Relaxed structures: Fe9CoPt2

In Fe9CoPt2, one Fe atom in 18 (site 1 of 4) was replaced by Al, Zn or Ru. All runs used one cell of 24 atoms, in which the atoms and the lattice relaxed.

Fe9CoPt2 (P4/mmm), spin-polarized, relaxed in PBEsol:
{"group": "P4/mmm", "cell": {"a": 4.019, "c": 8.948}, "sites": [["Co", "1d", 0.5, 0.5, 0.5], ["Fe", "1b", 0, 0, 0.5], ["Fe", "2f", 0, 0.5, 0], ["Fe", "2g", 0, 0, 0.1725], ["Fe", "4i", 0, 0.5, 0.3468], ["Pt", "2h", 0.5, 0.5, 0.1766]]}

Fe9CoPt2 (P4/mmm), spin-polarized, relaxed in r2SCAN:
{"group": "P4/mmm", "cell": {"a": 4.132, "c": 8.805}, "sites": [["Co", "1d", 0.5, 0.5, 0.5], ["Fe", "1b", 0, 0, 0.5], ["Fe", "2f", 0, 0.5, 0], ["Fe", "2g", 0, 0, 0.1701], ["Fe", "4i", 0, 0.5, 0.3437], ["Pt", "2h", 0.5, 0.5, 0.1723]]}

Al substituting for Fe (site 1 of 4) in Fe9CoPt2 (P4/mmm), 1 in 18, spin-polarized, relaxed in PBEsol:
24
Lattice="-4.0035 4.0231 0 -4.0035 -4.0231 0 4.0035 0 8.9891" pbc="T T T"
Fe -6.005 0 0.007
Fe -2.002 0 0.007
Fe -4.004 2.012 0.019
Pt -2.013 -2.012 1.589
Fe -4.004 -0.002 1.552
Fe 0 0.002 1.552
Pt -1.991 2.012 1.589
Fe -4.004 -2.012 3.135
Fe -6.005 0 3.105
Fe -2.002 0 3.105
Fe -4.004 2.012 3.107
Co -1.976 -2.012 4.473
Fe -4.004 0.024 4.475
Fe 0 -0.024 4.475
Co -2.027 2.012 4.473
Fe 0 -2.012 5.883
Fe -2.002 0 5.86
Fe 2.002 0 5.86
Al 0 2.012 5.891
Pt -2.023 -2.012 7.394
Pt -1.98 2.012 7.394
Fe -4.004 0.034 7.478
Fe 0 -0.034 7.478
Fe 0 -2.012 8.981

Al substituting for Fe (site 1 of 4) in Fe9CoPt2 (P4/mmm), 1 in 18, spin-polarized, relaxed in r2SCAN:
24
Lattice="-4.1106 4.133 0 -4.1106 -4.133 0 4.1106 0 8.8605" pbc="T T T"
Fe -4.111 -2.067 0.001
Fe -6.166 0 0.007
Fe -2.055 0 0.007
Fe -4.111 2.067 0.002
Pt -2.061 -2.067 1.54
Fe -4.111 -0.002 1.512
Fe 0 0.002 1.512
Pt -2.05 2.067 1.54
Fe -6.166 0 3.038
Fe -2.055 0 3.038
Fe -4.111 2.067 3.042
Fe -4.111 -2.067 3.077
Co -2.036 -2.067 4.41
Fe -4.111 0.033 4.409
Fe 0 -0.033 4.409
Co -2.075 2.067 4.41
Fe 0 -2.067 5.811
Fe -2.055 0 5.801
Fe 2.055 0 5.801
Al 0 2.067 5.83
Pt -2.066 -2.067 7.314
Pt -2.044 2.067 7.314
Fe -4.111 0.041 7.391
Fe 0 -0.041 7.391

Zn substituting for Fe (site 1 of 4) in Fe9CoPt2 (P4/mmm), 1 in 18, spin-polarized, relaxed in PBEsol:
24
Lattice="-4.016 4.0291 0 -4.016 -4.0291 0 4.016 0 8.9485" pbc="T T T"
Fe -6.024 0 0.009
Fe -2.008 0 0.009
Fe -4.016 2.015 0.011
Fe -4.016 -0.003 1.542
Fe 0 0.003 1.542
Pt -2.018 -2.015 1.581
Pt -1.998 2.015 1.581
Fe -4.016 -2.015 3.118
Fe -6.024 0 3.09
Fe -2.008 0 3.09
Fe -4.016 2.015 3.087
Fe -4.016 0.034 4.448
Fe 0 -0.034 4.448
Co -1.977 -2.015 4.451
Co -2.039 2.015 4.451
Fe -2.008 0 5.841
Fe 2.008 0 5.841
Zn 0 2.015 5.841
Fe 0 -2.015 5.856
Pt -2.01 -2.015 7.377
Pt -2.006 2.015 7.377
Fe -4.016 0.021 7.451
Fe 0 -0.021 7.451
Fe 0 -2.015 8.94

Zn substituting for Fe (site 1 of 4) in Fe9CoPt2 (P4/mmm), 1 in 18, spin-polarized, relaxed in r2SCAN:
24
Lattice="-4.1334 4.1518 0 -4.1334 -4.1518 0 4.1334 0 8.7877" pbc="T T T"
Fe -4.133 -2.076 0.002
Fe -6.2 0 0.012
Fe -2.067 0 0.012
Pt -2.069 -2.076 1.507
Fe -4.133 -0.002 1.497
Fe 0 0.002 1.497
Pt -2.065 2.076 1.507
Fe -4.133 -2.076 3.045
Fe -6.2 0 3.013
Fe -2.067 0 3.013
Fe -4.133 2.076 3.009
Co -2.041 -2.076 4.372
Fe -4.133 0.038 4.367
Fe 0 -0.038 4.367
Co -2.093 2.076 4.372
Fe 0 -2.076 5.765
Fe -2.067 0 5.764
Fe 2.067 0 5.764
Zn 0 2.076 5.763
Pt -2.052 -2.076 7.286
Fe -4.133 0.028 7.337
Fe 0 -0.028 7.337
Pt -2.082 2.076 7.286
Fe 0 2.076 8.773

Ru substituting for Fe (site 1 of 4) in Fe9CoPt2 (P4/mmm), 1 in 18, spin-polarized, relaxed in PBEsol:
24
Lattice="-3.9872 3.9674 0 -3.9872 -3.9674 0 3.9872 0 9.2244" pbc="T T T"
Fe -5.981 0 0.024
Fe -1.994 0 0.024
Fe -3.987 -1.984 0.057
Pt -1.981 -1.984 1.638
Fe -3.987 -0.002 1.6
Fe 0 0.002 1.6
Pt -2.006 1.984 1.638
Fe -3.987 -1.984 3.188
Fe -5.981 0 3.194
Fe -1.994 0 3.194
Fe -3.987 1.984 3.181
Co -1.968 -1.984 4.562
Fe -3.987 0.02 4.582
Fe 0 -0.02 4.582
Co -2.02 1.984 4.562
Fe 0 -1.984 5.994
Fe -1.994 0 6.016
Fe 1.994 0 6.016
Ru 0 1.984 6.023
Pt -1.925 -1.984 7.645
Fe -3.987 0.001 7.649
Fe 0 -0.001 7.649
Pt -2.062 1.984 7.645
Fe 0 1.984 9.208

Ru substituting for Fe (site 1 of 4) in Fe9CoPt2 (P4/mmm), 1 in 18, spin-polarized, relaxed in r2SCAN (doubtful: it relaxed to a cell whose proportions differ from the given one's by over 8%):
24
Lattice="-4.1579 4.1347 0 -4.1579 -4.1347 0 4.1579 0 8.8396" pbc="T T T"
Fe -4.158 -2.067 0.046
Fe -6.237 0 0.013
Fe -2.079 0 0.013
Pt -2.066 -2.067 1.521
Fe -4.158 0 1.502
Fe 0 0 1.502
Pt -2.091 2.067 1.521
Fe -4.158 -2.067 3.028
Fe -6.237 0 3.035
Fe -2.079 0 3.035
Fe -4.158 2.067 3.018
Co -2.054 -2.067 4.399
Fe -4.158 0.017 4.401
Fe 0 -0.017 4.401
Co -2.104 2.067 4.399
Fe 0 -2.067 5.784
Fe -2.079 0 5.802
Fe 2.079 0 5.802
Ru 0 2.067 5.796
Fe -4.158 -0.007 7.346
Fe 0 0.007 7.346
Pt -2.006 -2.067 7.357
Pt -2.152 2.067 7.357
Fe 0 2.067 8.81
